Relaxed structures: InAl2As2Sb

Films of InAl2As2Sb with (100) faces were cut to different thicknesses. Each has the bulk's composition, and bare surfaces. Indices refer to the conventional cell of the ordered crystal (Imm2). The in-plane lattice was held at the bulk's, and all atoms relaxed.

The (100) surface of InAl2As2Sb (Imm2), 4.2 Å film, relaxed in PBEsol (Quantum ESPRESSO):
12
Lattice="5.9427 0 0 0 12.6753 0 0 0 15.1007" pbc="T T F"
Sb 4.066 6.338 6.065
As 4.288 2.197 6.309
As 4.288 10.478 6.309
Al 3.169 4.137 7.262
Al 3.169 8.538 7.262
In 3.305 0 7.368
In 0.334 6.338 7.732
Al 0.198 2.2 7.838
Al 0.198 10.475 7.838
As 1.316 4.141 8.792
As 1.316 8.535 8.792
Sb 1.095 0 9.036

The (100) surface of InAl2As2Sb (Imm2), 6.3 Å film, relaxed in PBEsol (Quantum ESPRESSO):
18
Lattice="5.9427 0 0 0 12.6753 0 0 0 17.2014" pbc="T T F"
Sb 4.368 6.338 6.081
As 4.546 2.262 6.335
As 4.546 10.414 6.335
In 3.323 0 6.867
Al 3.155 4.156 6.959
Al 3.155 8.519 6.959
Sb 1.101 0 8.601
Al 5.594 2.258 8.601
As 1.321 4.134 8.601
In 5.738 6.338 8.601
As 1.321 8.541 8.601
Al 5.594 10.418 8.601
Al 3.155 4.156 10.243
Al 3.155 8.519 10.243
In 3.323 0 10.334
As 4.546 2.262 10.866
As 4.546 10.414 10.866
Sb 4.368 6.338 11.12

The (100) surface of InAl2As2Sb (Imm2), 8.4 Å film, relaxed in PBEsol (Quantum ESPRESSO):
24
Lattice="5.9427 0 0 0 12.6753 0 0 0 19.3021" pbc="T T F"
Sb 4.325 6.338 6.05
As 4.553 2.265 6.321
As 4.553 10.411 6.321
In 3.4 0 6.984
Al 3.233 4.152 7.096
Al 3.233 8.524 7.096
In 5.89 6.338 8.413
Al 5.709 2.248 8.488
Al 5.709 10.427 8.488
Sb 1.183 0 8.63
As 1.392 4.115 8.699
As 1.392 8.56 8.699
As 4.363 2.222 10.603
As 4.363 10.453 10.603
Sb 4.154 6.338 10.673
Al 2.738 4.09 10.814
Al 2.738 8.586 10.814
In 2.919 0 10.889
Al 0.261 2.186 12.206
Al 0.261 10.489 12.206
In 0.429 6.338 12.318
As 1.582 4.073 12.981
As 1.582 8.602 12.981
Sb 1.353 0 13.252
